Relaxed structures: LiAg3O2

Shear strain was applied to LiAg3O2 between [010] and [001]. The strain is the decrease of the right angle between them, in hundredths of a radian. Only the atoms relaxed in the strained cells.

LiAg3O2 (Ibam), +1.12% shear strain between [010] and [001], relaxed in PBEsol (VASP):
{"group": "C2/c", "cell": {"a": 11.252, "b": 5.92, "c": 5.639, "beta": 119.43}, "sites": [["Ag", "4a", 0, 0, 0], ["Ag", "4c", 0.25, 0.25, 0], ["Ag", "4d", 0.25, 0.25, 0.5], ["Li", "4e", 0, 0.4987, 0.25], ["O", "8f", 0.0963, 0.3184, 0.5977]]}

LiAg3O2 (Ibam), +2.25% shear strain between [010] and [001], relaxed in PBEsol (VASP):
{"group": "C2/c", "cell": {"a": 11.197, "b": 5.92, "c": 5.639, "beta": 118.94}, "sites": [["Ag", "4a", 0, 0, 0], ["Ag", "4c", 0.25, 0.25, 0], ["Ag", "4d", 0.25, 0.25, 0.5], ["Li", "4e", 0, 0.4974, 0.25], ["O", "8f", 0.0963, 0.3184, 0.5991]]}

LiAg3O2 (Ibam), +3.38% shear strain between [010] and [001], relaxed in PBEsol (VASP):
{"group": "C2/c", "cell": {"a": 11.142, "b": 5.92, "c": 5.639, "beta": 118.45}, "sites": [["Ag", "4a", 0, 0, 0], ["Ag", "4c", 0.25, 0.25, 0], ["Ag", "4d", 0.25, 0.25, 0.5], ["Li", "4e", 0, 0.496, 0.25], ["O", "8f", 0.0962, 0.3184, 0.6004]]}
